Relaxed structures: TiCoPtAl

In TiCoPtAl, every Al atom was replaced by Cu or Ru. Each began in the structure of TiCoPtAl, and the atoms and the lattice relaxed within its symmetry.

TiCoPtAl (Pmmm), relaxed in PBEsol (Quantum ESPRESSO):
{"group": "Pmmm", "cell": {"a": 3.505, "b": 3.838, "c": 4.005}, "sites": [["Al", "1g", 0, 0.5, 0.5], ["Co", "1f", 0.5, 0.5, 0], ["Pt", "1d", 0.5, 0, 0.5], ["Ti", "1a", 0, 0, 0]]}

TiCoPtAl (Pmmm), relaxed in PBE (VASP):
{"group": "Pmmm", "cell": {"a": 3.54, "b": 3.88, "c": 4.065}, "sites": [["Al", "1g", 0, 0.5, 0.5], ["Co", "1f", 0.5, 0.5, 0], ["Pt", "1d", 0.5, 0, 0.5], ["Ti", "1a", 0, 0, 0]]}

TiCoPtCu (Pmmm), relaxed in PBE (VASP):
{"group": "Pmmm", "cell": {"a": 3.548, "b": 3.773, "c": 3.953}, "sites": [["Co", "1f", 0.5, 0.5, 0], ["Cu", "1g", 0, 0.5, 0.5], ["Pt", "1d", 0.5, 0, 0.5], ["Ti", "1a", 0, 0, 0]]}

TiCoPtRu (Pmmm), relaxed in PBE (VASP):
{"group": "Pmmm", "cell": {"a": 3.693, "b": 3.79, "c": 3.902}, "sites": [["Co", "1g", 0, 0.5, 0.5], ["Pt", "1d", 0.5, 0, 0.5], ["Ru", "1f", 0.5, 0.5, 0], ["Ti", "1a", 0, 0, 0]]}

TiCoPtRu (Pmmm), relaxed in r2SCAN (VASP):
{"group": "Pmmm", "cell": {"a": 3.655, "b": 3.772, "c": 3.891}, "sites": [["Co", "1g", 0, 0.5, 0.5], ["Pt", "1d", 0.5, 0, 0.5], ["Ru", "1f", 0.5, 0.5, 0], ["Ti", "1a", 0, 0, 0]]}

TiCoPtCu (Pmmm), held on the lattice of TiCoPtAl, spin-polarized, relaxed in PBEsol (Quantum ESPRESSO):
{"group": "Pmmm", "cell": {"a": 3.505, "b": 3.838, "c": 4.005}, "sites": [["Co", "1f", 0.5, 0.5, 0], ["Cu", "1g", 0, 0.5, 0.5], ["Pt", "1d", 0.5, 0, 0.5], ["Ti", "1a", 0, 0, 0]]}

TiCoPtCu (Pmmm), held on the lattice of TiCoPtAl, spin-polarized, relaxed in PBE (VASP):
{"group": "Pmmm", "cell": {"a": 3.538, "b": 3.883, "c": 4.063}, "sites": [["Co", "1f", 0.5, 0.5, 0], ["Cu", "1g", 0, 0.5, 0.5], ["Pt", "1d", 0.5, 0, 0.5], ["Ti", "1a", 0, 0, 0]]}
